Computed properties of Ta3Nb2C5 (Cm)

Ta3Nb2C5 was built from Ta3Nb2N5 (Cm; itself made from TaN by substitution) by replacing N by C.

How was it computed?
Quantum ESPRESSO relaxed the cell in PBEsol, with GBRV 1.5 ultrasoft PBEsol pseudopotentials, cutoffs of 50 Ry for the orbitals and 400 Ry for the density, and Gaussian smearing of 0.1 eV. A copy was also relaxed with the machine-learned potential MACE-MPA-0.

Computing times, on virtual CPUs of a shared server
Method | k-points | One run
PBEsol (Quantum ESPRESSO) | 11×6×11 | 3.3 min on 16 CPUs
SCAN (VASP) | 11×6×11 | not given
MACE-MPA-0 | n/a | under 1 s on 1 CPU
One run is the wall time to compute the 10-atom cell from scratch, at fixed geometry with those k-points, plus any analysis of its bands, orbitals and charges, which differs between methods.

The density of states is a broadened average over interpolated bands, and can be 20% or more from the value at the Fermi level itself. The formation energy's elemental references include diamond-cubic C.

Where are the atoms?
The crystal is monoclinic (Cm). Its primitive cell in POSCAR format:
Ta3Nb2C5
1.0
0 3.0242 0
-0.5055 0 5.94
6.2913 -1.5121 0.0915
C Nb Ta
5 2 3
Direct
0.5329 0.1309 0.0658
0.1337 0.5353 0.2674
0.7336 0.9323 0.4671
0.3336 0.333 0.6672
0.9329 0.7351 0.8658
0.5005 0.5008 0.0009
0.6999 0.2999 0.3998
0.8999 0.1007 0.7997
0.0998 0.8998 0.1997
0.3 0.699 0.6

What does the calculation predict?
Property | PBEsol | MACE-MPA-0
Formation energy (eV/atom) | −0.236 | −0.236
Volume per atom (Å³) | 11.32 | 11.72
Bulk modulus (GPa) | n/a | 312
Density of states at E_F (states/eV per atom) | 0.80 | n/a

It has no band gap in PBEsol, and the states at the Fermi level are mainly Ta d and Nb d.

What is known of its stability?
At 0 K, MACE-MPA-0 finds no imaginary vibration in a supercell of 20 atoms.